Relaxed structures: Mn3Co

In Mn3Co, one Mn atom in 18 was replaced by Fe, Ni or Mo. All runs used one cell of 24 atoms, in which the atoms and the lattice relaxed.

Mn3Co (P63/mmc), relaxed in HSE06:
{"group": "P6_3/mmc", "cell": {"a": 4.89, "c": 3.861}, "sites": [["Co", "2c", "1/3", "2/3", 0.25], ["Mn", "6h", 0.1593, 0.3186, 0.75]]}

Fe substituting for Mn in Mn3Co (P63/mmc), 1 in 18, relaxed in r2SCAN:
24
Lattice="4.9135 0 3.9038 -2.4566 4.2571 3.9037 -2.4566 -4.2571 3.9037" pbc="T T T"
Mn -1.19 -0.693 2.931
Mn 1.193 -0.693 2.931
Mn -0.002 1.382 2.923
Mn -1.262 -3.567 4.886
Co -2.446 -1.413 4.872
Fe 0 -1.393 4.88
Co 2.446 -1.413 4.888
Mn -1.194 0.687 4.886
Mn 1.194 0.687 4.874
Mn 3.719 0.693 4.88
Co 0 2.838 4.88
Mn -2.462 2.883 4.868
Mn 2.457 -2.882 6.832
Co 0 -2.831 6.828
Mn -3.718 -0.693 6.832
Mn -1.193 -0.693 6.828
Mn 1.191 -0.693 6.828
Co -2.457 1.426 6.835
Mn 0.002 1.382 6.836
Co 2.457 1.415 6.832
Mn 1.262 3.564 6.831
Mn 0.006 -1.374 8.795
Mn -1.195 0.69 8.777
Mn 1.194 0.693 8.784

Fe substituting for Mn in Mn3Co (P63/mmc), 1 in 18, relaxed in PBEsol:
24
Lattice="4.9005 0 3.8951 -2.4502 4.2453 3.895 -2.4502 -4.2453 3.895" pbc="T T T"
Mn -1.192 -0.693 2.924
Mn 1.192 -0.693 2.923
Mn -0.002 1.379 2.92
Mn -1.257 -3.555 4.873
Co -2.441 -1.41 4.866
Fe 0 -1.388 4.869
Co 2.441 -1.41 4.871
Mn -1.194 0.687 4.874
Mn 1.194 0.687 4.864
Mn 3.707 0.692 4.868
Co 0 2.831 4.869
Mn -2.455 2.871 4.86
Mn 2.45 -2.869 6.816
Co -0.001 -2.824 6.812
Mn -3.707 -0.691 6.818
Mn -1.191 -0.693 6.815
Mn 1.192 -0.693 6.813
Co -2.45 1.421 6.82
Mn 0.003 1.379 6.818
Co 2.45 1.412 6.816
Mn 1.257 3.554 6.815
Mn 0.005 -1.374 8.773
Mn -1.193 0.69 8.76
Mn 1.193 0.692 8.765

Fe substituting for Mn in Mn3Co (P63/mmc), 1 in 18, relaxed in HSE06:
24
Lattice="4.8805 0 3.863 -2.4394 4.2332 3.8619 -2.4394 -4.2332 3.8619" pbc="T T T"
Mn -1.154 -0.676 2.897
Mn 1.171 -0.673 2.906
Mn 0.002 1.361 2.874
Mn -1.27 -3.559 4.841
Co -2.425 -1.401 4.803
Fe 0.001 -1.384 4.828
Mn -1.159 0.663 4.836
Mn 1.161 0.663 4.82
Mn 3.719 0.679 4.833
Co 0.001 2.813 4.828
Mn -2.447 2.898 4.799
Co 2.426 -1.401 4.853
Mn 2.441 -2.894 6.759
Co 0.002 -2.81 6.767
Mn -3.708 -0.682 6.751
Mn -1.169 -0.673 6.75
Mn 1.155 -0.676 6.759
Co -2.44 1.423 6.751
Mn -0.001 1.361 6.781
Co 2.441 1.4 6.759
Mn 1.27 3.551 6.766
Mn 0.009 -1.335 8.719
Mn -1.167 0.674 8.677
Mn 1.163 0.679 8.686

Ni substituting for Mn in Mn3Co (P63/mmc), 1 in 18, relaxed in r2SCAN:
24
Lattice="4.9067 0 3.9066 -2.4533 4.2668 3.9066 -2.4533 -4.2668 3.9066" pbc="T T T"
Mn -1.19 -0.692 2.916
Mn 1.196 -0.698 2.912
Mn -0.005 1.39 2.925
Mn -1.272 -3.593 4.896
Co -2.433 -1.409 4.869
Ni 0 -1.435 4.883
Co 2.433 -1.409 4.897
Mn -1.202 0.698 4.897
Mn 1.202 0.698 4.87
Mn 3.713 0.701 4.883
Co 0 2.845 4.883
Mn -2.469 2.89 4.86
Mn 2.453 -2.884 6.837
Co 0.001 -2.829 6.832
Mn -3.719 -0.696 6.839
Co -2.454 1.438 6.841
Mn 0.005 1.39 6.841
Co 2.453 1.42 6.837
Mn 1.266 3.571 6.835
Mn -1.196 -0.698 6.855
Mn 1.19 -0.692 6.851
Mn 0.015 -1.377 8.813
Mn -1.181 0.674 8.777
Mn 1.193 0.701 8.791

Ni substituting for Mn in Mn3Co (P63/mmc), 1 in 18, relaxed in PBEsol:
24
Lattice="4.8946 0 3.8966 -2.4481 4.2533 3.8976 -2.4481 -4.2533 3.8976" pbc="T T T"
Mn -1.195 -0.693 2.91
Mn 1.195 -0.698 2.904
Mn -0.005 1.386 2.923
Mn -1.266 -3.577 4.88
Co -2.433 -1.407 4.863
Ni -0.001 -1.426 4.872
Co 2.432 -1.407 4.88
Mn -1.205 0.699 4.883
Mn 1.203 0.699 4.86
Mn 3.702 0.699 4.87
Co -0.001 2.839 4.872
Mn -2.461 2.875 4.853
Mn 2.447 -2.871 6.82
Co -0.001 -2.823 6.817
Mn -3.709 -0.694 6.825
Mn -1.196 -0.698 6.839
Mn 1.193 -0.693 6.833
Co -2.449 1.43 6.824
Mn 0.004 1.386 6.821
Co 2.447 1.418 6.82
Mn 1.26 3.559 6.816
Mn 0.011 -1.378 8.788
Mn -1.184 0.676 8.761
Mn 1.191 0.699 8.77

Ni substituting for Mn in Mn3Co (P63/mmc), 1 in 18, relaxed in HSE06:
24
Lattice="4.8632 0 3.8779 -2.4297 4.2482 3.8755 -2.4297 -4.2482 3.8755" pbc="T T T"
Mn -1.147 -0.673 2.885
Mn 1.174 -0.678 2.894
Mn -0.002 1.378 2.878
Ni 0.002 -1.45 4.845
Co -2.4 -1.401 4.806
Mn 1.163 0.667 4.822
Mn 3.702 0.691 4.85
Co 0.002 2.816 4.845
Mn -2.454 2.918 4.805
Mn -1.289 -3.596 4.876
Co 2.403 -1.401 4.885
Mn -1.16 0.667 4.869
Mn 2.433 -2.899 6.784
Co 0.005 -2.806 6.788
Mn -3.705 -0.687 6.777
Mn -1.171 -0.678 6.797
Mn 1.15 -0.673 6.806
Co -2.432 1.442 6.779
Mn 0.005 1.378 6.813
Co 2.433 1.41 6.784
Mn 1.279 3.561 6.79
Mn -1.138 0.652 8.691
Mn 1.164 0.691 8.719
Mn 0.028 -1.33 8.762

Mo substituting for Mn in Mn3Co (P63/mmc), 1 in 18, relaxed in r2SCAN:
24
Lattice="4.946 0 3.9499 -2.471 4.2906 3.9474 -2.471 -4.2906 3.9474" pbc="T T T"
Mn -1.233 -0.668 2.885
Mn 1.226 -0.67 2.89
Mn 0.004 1.377 2.982
Mn -1.3 -3.646 4.906
Mo 0.002 -1.413 4.935
Co 2.506 -1.436 4.901
Mn -1.226 0.744 4.91
Mn 3.745 0.697 4.932
Co 0.002 2.851 4.935
Co -2.503 -1.436 4.97
Mn 1.23 0.744 4.961
Mn -2.463 2.884 4.961
Co -0.002 -2.889 6.939
Mn 2.475 -2.879 6.91
Mn -3.747 -0.688 6.906
Co -2.466 1.401 6.879
Mn 0 1.377 6.888
Co 2.475 1.454 6.91
Mn 1.279 3.603 6.912
Mn -1.223 -0.67 6.98
Mn 1.236 -0.668 6.985
Mn -0.005 -1.406 8.856
Mn -1.167 0.644 8.912
Mn 1.204 0.697 8.888

Mo substituting for Mn in Mn3Co (P63/mmc), 1 in 18, relaxed in PBEsol:
24
Lattice="4.9339 0 3.9347 -2.4659 4.2786 3.9334 -2.4659 -4.2786 3.9334" pbc="T T T"
Mn -1.228 -0.668 2.885
Mn 1.224 -0.672 2.89
Mn 0.005 1.381 2.962
Mn -1.291 -3.63 4.896
Co -2.501 -1.432 4.942
Mo 0.001 -1.412 4.917
Co 2.503 -1.432 4.892
Mn -1.224 0.739 4.897
Mn 1.226 0.739 4.938
Mn 3.734 0.695 4.917
Co 0.001 2.843 4.917
Mn -2.458 2.878 4.937
Co 0.001 -2.881 6.917
Mn 2.468 -2.874 6.885
Mn -3.736 -0.69 6.881
Mn -1.223 -0.672 6.944
Mn 1.23 -0.668 6.949
Co -2.465 1.397 6.85
Mn -0.003 1.381 6.873
Co 2.468 1.445 6.885
Mn 1.272 3.588 6.887
Mn -0.007 -1.401 8.831
Mn -1.173 0.649 8.872
Mn 1.201 0.695 8.852

Mo substituting for Mn in Mn3Co (P63/mmc), 1 in 18, relaxed in HSE06:
24
Lattice="4.9091 0 3.9203 -2.4519 4.265 3.917 -2.4519 -4.265 3.917" pbc="T T T"
Mn -1.227 -0.654 2.843
Mn 1.189 -0.646 2.839
Mn -0.011 1.328 3.004
Mn -1.313 -3.659 4.842
Co 2.471 -1.437 4.821
Mo 0.002 -1.392 4.898
Mn -1.207 0.74 4.864
Mn 1.211 0.74 4.931
Mn 3.722 0.679 4.879
Co 0.002 2.841 4.898
Co -2.467 -1.437 4.974
Mn -2.447 2.883 4.959
Mn 0.015 1.328 6.791
Mn 1.288 3.614 6.85
Co -0.017 -2.872 6.86
Mn 2.457 -2.866 6.858
Mn -3.736 -0.651 6.863
Co -2.43 1.393 6.852
Co 2.457 1.469 6.858
Mn 1.232 -0.654 6.952
Mn -1.185 -0.646 6.956
Mn 0 -1.382 8.754
Mn 1.191 0.679 8.836
Mn -1.135 0.606 8.87
